Relaxed structures: Li2SrGa2

Biaxial strain was applied to Li2SrGa2 in the (001) plane. Positive strain is tensile. Indices refer to the conventional cell of the ordered crystal (I4/mmm). The atoms and the rest of the lattice relaxed, so that the only stress is the imposed one.

Li2SrGa2 (I4/mmm), +1% biaxial strain in the (001) plane, relaxed in PBEsol (VASP) (doubtful):
{"group": "I4/mmm", "cell": {"a": 4.843, "c": 9.232}, "sites": [["Ga", "4e", 0, 0, 0.3695], ["Li", "4d", 0, 0.5, 0.25], ["Sr", "2a", 0, 0, 0]]}

Li2SrGa2 (I4/mmm), +2% biaxial strain in the (001) plane, relaxed in PBEsol (VASP) (doubtful):
{"group": "I4/mmm", "cell": {"a": 4.891, "c": 9.182}, "sites": [["Ga", "4e", 0, 0, 0.3687], ["Li", "4d", 0, 0.5, 0.25], ["Sr", "2a", 0, 0, 0]]}

Li2SrGa2 (I4/mmm), +3% biaxial strain in the (001) plane, relaxed in PBEsol (VASP) (doubtful):
{"group": "I4/mmm", "cell": {"a": 4.939, "c": 9.133}, "sites": [["Ga", "4e", 0, 0, 0.3679], ["Li", "4d", 0, 0.5, 0.25], ["Sr", "2a", 0, 0, 0]]}

Li2SrGa2 (I4/mmm), +3% biaxial strain in the (001) plane, other dimensions held, relaxed in PBEsol (VASP) (doubtful):
{"group": "I4/mmm", "cell": {"a": 4.939, "c": 9.287}, "sites": [["Ga", "4e", 0, 0, 0.3695], ["Li", "4d", 0, 0.5, 0.25], ["Sr", "2a", 0, 0, 0]]}
